Relaxed structures: In4PAs3

One point defect at a time was put into In4PAs3: In interstitial; F interstitial. The perfect cell has 32 atoms. Its lattice was held, and the atoms relaxed.

In4PAs3 (Pmm2), relaxed in LDA (Quantum ESPRESSO):
{"group": "Pmm2", "cell": {"a": 4.228, "b": 8.468, "c": 5.965}, "sites": [["As", "1a", 0, 0, 0.249], ["As", "2h", 0.5, 0.2537, 0.7498], ["In", "1c", 0.5, 0, 0.504], ["In", "1d", 0.5, 0.5, 0.4881], ["In", "2g", 0, 0.2563, 0.0044], ["P", "1b", 0, 0.5, 0.2506]]}

A neutral In interstitial in In4PAs3 (Pmm2), 32-atom cell, relaxed in LDA (Quantum ESPRESSO):
{"group": "Fmm2", "cell": {"a": 16.913, "b": 16.937, "c": 11.931}, "sites": [["As", "4a", 0, 0, 0.3734], ["As", "4a", 0, 0, 0.8751], ["As", "8d", 0.2391, 0, 0.3868], ["As", "16e", 0.1249, 0.1264, 0.6249], ["As", "16e", 0.1251, 0.1273, 0.1249], ["In", "4a", 0, 0, 0.6222], ["In", "8c", 0, 0.1253, 0.9997], ["In", "8c", 0, 0.1408, 0.4844], ["In", "8d", 0.123, 0, 0.2446], ["In", "8d", 0.1391, 0, 0.7626], ["In", "16e", 0.127, 0.2493, 0.7535], ["In", "16e", 0.2497, 0.1311, 0.5002], ["P", "8b", 0.25, 0.25, 0.3739], ["P", "8c", 0, 0.2401, 0.8653]]}

A neutral F interstitial in In4PAs3 (Pmm2), 32-atom cell, relaxed in LDA (Quantum ESPRESSO):
{"group": "Fmm2", "cell": {"a": 16.913, "b": 16.937, "c": 11.931}, "sites": [["As", "4a", 0, 0, 0.3688], ["As", "4a", 0, 0, 0.8841], ["As", "8d", 0.2453, 0, 0.8706], ["As", "16e", 0.1253, 0.1269, 0.1254], ["As", "16e", 0.1282, 0.1302, 0.6247], ["F", "4a", 0, 0, 0.6252], ["In", "8c", 0, 0.1212, 0.5044], ["In", "8c", 0, 0.1303, 0.9995], ["In", "8d", 0.1152, 0, 0.7387], ["In", "8d", 0.1272, 0, 0.2473], ["In", "16e", 0.1246, 0.2488, 0.2581], ["In", "16e", 0.2487, 0.1271, 0.9955], ["P", "8b", 0.25, 0.25, 0.3749], ["P", "8c", 0, 0.2471, 0.3778]]}
